Relaxed structures: NiGe

The crystal structure of NiGe was changed from Pnma to wurtzite or P6/mmm. The composition was held, and the atoms and the lattice relaxed within each structure's symmetry.

NiGe (Pnma), relaxed in optPBE-vdW (VASP):
{"group": "Pnma", "cell": {"a": 5.419, "b": 3.495, "c": 5.887}, "sites": [["Ge", "4c", 0.1924, 0.25, 0.4131], ["Ni", "4c", 0.0049, 0.25, 0.8074]]}

NiGe (Pnma), relaxed in HSE06 (our DFT code):
{"group": "Pnma", "cell": {"a": 5.406, "b": 3.388, "c": 5.751}, "sites": [["Ge", "4c", 0.19, 0.25, 0.4145], ["Ni", "4c", 0.0054, 0.25, 0.8107]]}

NiGe (P6/mmm), relaxed in optPBE-vdW (VASP):
{"group": "P6/mmm", "cell": {"a": 5.053, "c": 3.969}, "sites": [["Ge", "1a", 0, 0, 0], ["Ge", "2d", "1/3", "2/3", 0.5], ["Ni", "3f", 0, 0.5, 0]]}

NiGe (P6/mmm), relaxed in HSE06 (our DFT code):
{"group": "P6/mmm", "cell": {"a": 4.959, "c": 3.891}, "sites": [["Ge", "1a", 0, 0, 0], ["Ge", "2d", "1/3", "2/3", 0.5], ["Ni", "3f", 0, 0.5, 0]]}
